Orthorhombic HfV3Bi2 from first principles

HfV3Bi2 was modelled from Ti2Bi (I4/mmm) by replacing Ti by V, then replacing 25% of the V by Hf in an ordered pattern.

Method
VASP relaxed the cell in r2SCAN, with PBE PAW potentials (V_sv, Hf_pv, Bi_d), a 500 eV cutoff, Gaussian smearing of 0.1 eV. A copy was also relaxed with PBEsol (GPAW) and the machine-learned potential PET-OMat-S.

Computing times, on virtual CPUs of a shared Intel Xeon server
Method | k-points | One run
r2SCAN (VASP) | 6×6×6 | not given
PBEsol (GPAW) | 6×6×6 | 6.6 min on 8 CPUs
PET-OMat-S | n/a | under 1 s on 1 CPU
PBEsol+DMFT (w2dynamics) | 6×6×6 | not given
One run is the wall time to compute the 12-atom cell from scratch, at fixed geometry with those k-points, plus any analysis of its bands, orbitals and charges, which differs between methods. DMFT's k-points and times are for primitive cells, which can have fewer atoms, and one run covers its bands and all the iterations of its loop.

r2SCAN tends to overstate a metal's moments. The density of states is a broadened average over interpolated bands, and can be 20% or more from the value at the Fermi level itself. The spins were started parallel, and another order may lie lower.

Properties
Property | Method and value
Formation energy (eV/atom) | PBEsol gives 0.028, PET-OMat-S gives 0.081
Spin moment per atom (μB) | PBEsol gives 0.15
Volume per atom (Å³) | PBEsol gives 19.72, PET-OMat-S gives 20.68
Bulk modulus (GPa) | PET-OMat-S gives 75
Density of states within 0.4 eV of E_F (states/eV per atom) | PBEsol gives 0.72

r2SCAN in the program GPAW has no result, as it didn't converge within the allowed steps. Dynamical mean-field theory (PBEsol+DMFT in w2dynamics; U = 4.9 eV and J = 0.64 eV on V d) describes the paramagnet at 600 K. Such results depend on U and J. The paramagnet is a metal whose quasiparticles are damped, so its mass enhancement is rough. It has a mass enhancement of 1.8 and no large unscreened d moment.

Stability
At 0 K, PET-OMat-S finds no imaginary vibration in a supercell of 48 atoms.

Structure
The crystal is orthorhombic (Cmcm). Its primitive cell in POSCAR format:
HfV3Bi2
1.0
-4.3039 4.3039 0
-4.2987 -4.2987 0
-2.1493 -2.1493 6.71
V Hf Bi
6 2 4
Direct
0.75 0.25 0
0.25 0.75 0
0.25 0.25 0
0.75 0.75 0
0.5 0.3913 0.2174
0 0.1087 0.7826
0 0.8691 0.2618
0.5 0.6309 0.7382
0 0.6435 0.713
0.5 0.1518 0.6964
0.5 0.8565 0.287
0 0.3482 0.3036